Relaxed structures: Ti6Ni7

One point defect at a time was put into Ti6Ni7: Ti vacancy (15-fold site); Ni vacancy (6-fold site). The perfect cell has 52 atoms. Its lattice was held, and the atoms relaxed.

Ti6Ni7 (R-3m), relaxed in PBEsol:
{"group": "R-3m", "cell": {"a": 4.736, "c": 25.601}, "sites": [["Ni", "3a", 0, 0, 0], ["Ni", "18h", 0.0017, 0.5008, 0.5897], ["Ti", "6c", 0, 0, 0.1661], ["Ti", "6c", 0, 0, 0.3417], ["Ti", "6c", 0, 0, 0.4498]]}

A neutral Ti vacancy (15-fold site) in Ti6Ni7 (R-3m), 52-atom cell, relaxed in r2SCAN:
{"group": "R3m", "cell": {"a": 9.511, "c": 25.837}, "sites": [["Ni", "3a", 0, 0, 0.0002], ["Ni", "9b", 0.0831, 0.1662, 0.0764], ["Ni", "9b", 0.084, 0.1679, 0.2574], ["Ni", "9b", 0.1637, 0.0819, 0.9229], ["Ni", "9b", 0.1651, 0.0825, 0.7426], ["Ni", "9b", 0.1672, 0.3345, 0.3337], ["Ni", "18c", 0.0022, 0.2515, 0.4111], ["Ni", "18c", 0.0837, 0.4162, 0.256], ["Ti", "3a", 0, 0, 0.1668], ["Ti", "3a", 0, 0, 0.3448], ["Ti", "3a", 0, 0, 0.4506], ["Ti", "3a", 0, 0, 0.5496], ["Ti", "3a", 0, 0, 0.6579], ["Ti", "9b", 0.0007, 0.5003, 0.8338], ["Ti", "9b", 0.1678, 0.3357, 0.8842], ["Ti", "9b", 0.1679, 0.3358, 0.7818], ["Ti", "9b", 0.1739, 0.3478, 0.9922], ["Ti", "9b", 0.1756, 0.3512, 0.6728], ["Ti", "9b", 0.1759, 0.3517, 0.5]]}

A neutral Ti vacancy (15-fold site) in Ti6Ni7 (R-3m), 52-atom cell, relaxed in PBEsol:
{"group": "R3m", "cell": {"a": 9.471, "c": 25.601}, "sites": [["Ni", "3a", 0, 0, 0.0002], ["Ni", "9b", 0.0833, 0.1665, 0.0767], ["Ni", "9b", 0.0837, 0.1674, 0.2573], ["Ni", "9b", 0.1642, 0.0821, 0.9226], ["Ni", "9b", 0.1648, 0.0824, 0.743], ["Ni", "9b", 0.1678, 0.3356, 0.3337], ["Ni", "18c", 0.0017, 0.2513, 0.4113], ["Ni", "18c", 0.0835, 0.4166, 0.2558], ["Ti", "3a", 0, 0, 0.1665], ["Ti", "3a", 0, 0, 0.3462], ["Ti", "3a", 0, 0, 0.451], ["Ti", "3a", 0, 0, 0.549], ["Ti", "3a", 0, 0, 0.6569], ["Ti", "9b", 0.0009, 0.5004, 0.834], ["Ti", "9b", 0.1677, 0.3354, 0.7822], ["Ti", "9b", 0.1677, 0.3354, 0.884], ["Ti", "9b", 0.1742, 0.3483, 0.9912], ["Ti", "9b", 0.1756, 0.3511, 0.4997], ["Ti", "9b", 0.1756, 0.3513, 0.6737]]}

A neutral Ni vacancy (6-fold site) in Ti6Ni7 (R-3m), 52-atom cell, relaxed in r2SCAN:
{"group": "R-3m", "cell": {"a": 9.511, "c": 25.837}, "sites": [["Ni", "9e", 0, 0.5, 0], ["Ni", "18h", 0.0814, 0.1629, 0.073], ["Ni", "18h", 0.084, 0.1679, 0.2562], ["Ni", "36i", 0.0015, 0.2515, 0.4101], ["Ti", "6c", 0, 0, 0.1671], ["Ti", "6c", 0, 0, 0.3407], ["Ti", "6c", 0, 0, 0.4494], ["Ti", "18h", 0.0003, 0.5002, 0.4491], ["Ti", "18h", 0.0004, 0.5002, 0.832], ["Ti", "18h", 0.0054, 0.5027, 0.3403]]}

A neutral Ni vacancy (6-fold site) in Ti6Ni7 (R-3m), 52-atom cell, relaxed in PBEsol:
{"group": "R-3m", "cell": {"a": 9.471, "c": 25.601}, "sites": [["Ni", "9e", 0, 0.5, 0], ["Ni", "18h", 0.0817, 0.1635, 0.073], ["Ni", "18h", 0.0836, 0.1673, 0.2559], ["Ni", "36i", 0.0007, 0.2511, 0.4102], ["Ti", "6c", 0, 0, 0.166], ["Ti", "6c", 0, 0, 0.3426], ["Ti", "6c", 0, 0, 0.4501], ["Ti", "18h", 0.0003, 0.5001, 0.4496], ["Ti", "18h", 0.001, 0.5005, 0.8323], ["Ti", "18h", 0.0061, 0.5031, 0.3421]]}
